Relaxed structures: MoNb2W3

In MoNb2W3, every Mo atom was replaced by Al, V or Zr. Each began in the structure of MoNb2W3, and the atoms and the lattice relaxed within its symmetry.

MoNb2W3 (P4/mmm), relaxed in TPSS (VASP):
{"group": "P4/mmm", "cell": {"a": 3.198, "c": 9.631}, "sites": [["Mo", "1a", 0, 0, 0], ["Nb", "2g", 0, 0, 0.332], ["W", "1d", 0.5, 0.5, 0.5], ["W", "2h", 0.5, 0.5, 0.1611]]}

MoNb2W3 (P4/mmm), relaxed in SCAN+rVV10 (VASP):
{"group": "P4/mmm", "cell": {"a": 3.182, "c": 9.592}, "sites": [["Mo", "1a", 0, 0, 0], ["Nb", "2g", 0, 0, 0.3323], ["W", "1d", 0.5, 0.5, 0.5], ["W", "2h", 0.5, 0.5, 0.1612]]}

MoNb2W3 (P4/mmm), relaxed in HISS (our DFT code):
{"group": "P4/mmm", "cell": {"a": 3.187, "c": 9.6}, "sites": [["Mo", "1a", 0, 0, 0], ["Nb", "2g", 0, 0, 0.3325], ["W", "1d", 0.5, 0.5, 0.5], ["W", "2h", 0.5, 0.5, 0.1601]]}

AlNb2W3 (P4/mmm), relaxed in PBEsol (our DFT code):
{"group": "P4/mmm", "cell": {"a": 3.292, "c": 8.923}, "sites": [["Al", "1a", 0, 0, 0], ["Nb", "2g", 0, 0, 0.3237], ["W", "1d", 0.5, 0.5, 0.5], ["W", "2h", 0.5, 0.5, 0.1516]]}

AlNb2W3 (P4/mmm), relaxed in TPSS (VASP):
{"group": "P4/mmm", "cell": {"a": 3.307, "c": 8.969}, "sites": [["Al", "1a", 0, 0, 0], ["Nb", "2g", 0, 0, 0.3235], ["W", "1d", 0.5, 0.5, 0.5], ["W", "2h", 0.5, 0.5, 0.1498]]}

AlNb2W3 (P4/mmm), relaxed in SCAN+rVV10 (VASP):
{"group": "P4/mmm", "cell": {"a": 3.294, "c": 8.895}, "sites": [["Al", "1a", 0, 0, 0], ["Nb", "2g", 0, 0, 0.3233], ["W", "1d", 0.5, 0.5, 0.5], ["W", "2h", 0.5, 0.5, 0.1494]]}

AlNb2W3 (P4/mmm), relaxed in HSE06 (our DFT code):
{"group": "P4/mmm", "cell": {"a": 3.311, "c": 8.932}, "sites": [["Al", "1a", 0, 0, 0], ["Nb", "2g", 0, 0, 0.3231], ["W", "1d", 0.5, 0.5, 0.5], ["W", "2h", 0.5, 0.5, 0.1487]]}

AlNb2W3 (P4/mmm), relaxed in HISS (our DFT code):
{"group": "P4/mmm", "cell": {"a": 3.303, "c": 8.932}, "sites": [["Al", "1a", 0, 0, 0], ["Nb", "2g", 0, 0, 0.3228], ["W", "1d", 0.5, 0.5, 0.5], ["W", "2h", 0.5, 0.5, 0.149]]}

VNb2W3 (P4/mmm), relaxed in TPSS (VASP):
{"group": "P4/mmm", "cell": {"a": 3.175, "c": 9.513}, "sites": [["Nb", "2g", 0, 0, 0.3291], ["V", "1a", 0, 0, 0], ["W", "1d", 0.5, 0.5, 0.5], ["W", "2h", 0.5, 0.5, 0.1564]]}

VNb2W3 (P4/mmm), relaxed in SCAN+rVV10 (VASP):
{"group": "P4/mmm", "cell": {"a": 3.161, "c": 9.467}, "sites": [["Nb", "2g", 0, 0, 0.3294], ["V", "1a", 0, 0, 0], ["W", "1d", 0.5, 0.5, 0.5], ["W", "2h", 0.5, 0.5, 0.1571]]}

VNb2W3 (P4/mmm), relaxed in HSE06 (our DFT code):
{"group": "P4/mmm", "cell": {"a": 3.183, "c": 9.431}, "sites": [["Nb", "2g", 0, 0, 0.3297], ["V", "1a", 0, 0, 0], ["W", "1d", 0.5, 0.5, 0.5], ["W", "2h", 0.5, 0.5, 0.1564]]}

VNb2W3 (P4/mmm), relaxed in HISS (our DFT code):
{"group": "P4/mmm", "cell": {"a": 3.167, "c": 9.502}, "sites": [["Nb", "2g", 0, 0, 0.3301], ["V", "1a", 0, 0, 0], ["W", "1d", 0.5, 0.5, 0.5], ["W", "2h", 0.5, 0.5, 0.1554]]}

ZrNb2W3 (P4/mmm), relaxed in PBEsol (our DFT code):
{"group": "P4/mmm", "cell": {"a": 3.226, "c": 9.834}, "sites": [["Nb", "2g", 0, 0, 0.336], ["W", "1d", 0.5, 0.5, 0.5], ["W", "2h", 0.5, 0.5, 0.1792], ["Zr", "1a", 0, 0, 0]]}

ZrNb2W3 (P4/mmm), relaxed in TPSS (VASP):
{"group": "P4/mmm", "cell": {"a": 3.244, "c": 9.895}, "sites": [["Nb", "2g", 0, 0, 0.3359], ["W", "1d", 0.5, 0.5, 0.5], ["W", "2h", 0.5, 0.5, 0.1786], ["Zr", "1a", 0, 0, 0]]}

ZrNb2W3 (P4/mmm), relaxed in SCAN+rVV10 (VASP):
{"group": "P4/mmm", "cell": {"a": 3.223, "c": 9.902}, "sites": [["Nb", "2g", 0, 0, 0.3364], ["W", "1d", 0.5, 0.5, 0.5], ["W", "2h", 0.5, 0.5, 0.1807], ["Zr", "1a", 0, 0, 0]]}

ZrNb2W3 (P4/mmm), relaxed in HSE06 (our DFT code):
{"group": "P4/mmm", "cell": {"a": 3.242, "c": 9.888}, "sites": [["Nb", "2g", 0, 0, 0.3361], ["W", "1d", 0.5, 0.5, 0.5], ["W", "2h", 0.5, 0.5, 0.1822], ["Zr", "1a", 0, 0, 0]]}

ZrNb2W3 (P4/mmm), relaxed in HISS (our DFT code):
{"group": "P4/mmm", "cell": {"a": 3.242, "c": 9.902}, "sites": [["Nb", "2g", 0, 0, 0.3367], ["W", "1d", 0.5, 0.5, 0.5], ["W", "2h", 0.5, 0.5, 0.1836], ["Zr", "1a", 0, 0, 0]]}

ZrNb2W3 (P4/mmm), held on the lattice of MoNb2W3, relaxed in r2SCAN (our DFT code):
{"group": "P4/mmm", "cell": {"a": 3.2, "c": 9.642}, "sites": [["Nb", "2g", 0, 0, 0.3355], ["W", "1d", 0.5, 0.5, 0.5], ["W", "2h", 0.5, 0.5, 0.1775], ["Zr", "1a", 0, 0, 0]]}

ZrNb2W3 (P4/mmm), held on the lattice of MoNb2W3, relaxed in PBEsol (our DFT code):
{"group": "P4/mmm", "cell": {"a": 3.181, "c": 9.574}, "sites": [["Nb", "2g", 0, 0, 0.3354], ["W", "1d", 0.5, 0.5, 0.5], ["W", "2h", 0.5, 0.5, 0.1763], ["Zr", "1a", 0, 0, 0]]}

ZrNb2W3 (P4/mmm), held on the lattice of MoNb2W3, relaxed in TPSS (VASP):
{"group": "P4/mmm", "cell": {"a": 3.198, "c": 9.631}, "sites": [["Nb", "2g", 0, 0, 0.3353], ["W", "1d", 0.5, 0.5, 0.5], ["W", "2h", 0.5, 0.5, 0.1757], ["Zr", "1a", 0, 0, 0]]}

ZrNb2W3 (P4/mmm), held on the lattice of MoNb2W3, relaxed in SCAN+rVV10 (VASP):
{"group": "P4/mmm", "cell": {"a": 3.182, "c": 9.594}, "sites": [["Nb", "2g", 0, 0, 0.3353], ["W", "1d", 0.5, 0.5, 0.5], ["W", "2h", 0.5, 0.5, 0.1769], ["Zr", "1a", 0, 0, 0]]}

ZrNb2W3 (P4/mmm), held on the lattice of MoNb2W3, relaxed in HSE06 (our DFT code):
{"group": "P4/mmm", "cell": {"a": 3.192, "c": 9.611}, "sites": [["Nb", "2g", 0, 0, 0.3353], ["W", "1d", 0.5, 0.5, 0.5], ["W", "2h", 0.5, 0.5, 0.179], ["Zr", "1a", 0, 0, 0]]}

ZrNb2W3 (P4/mmm), held on the lattice of MoNb2W3, relaxed in HISS (our DFT code):
{"group": "P4/mmm", "cell": {"a": 3.187, "c": 9.6}, "sites": [["Nb", "2g", 0, 0, 0.3356], ["W", "1d", 0.5, 0.5, 0.5], ["W", "2h", 0.5, 0.5, 0.1803], ["Zr", "1a", 0, 0, 0]]}
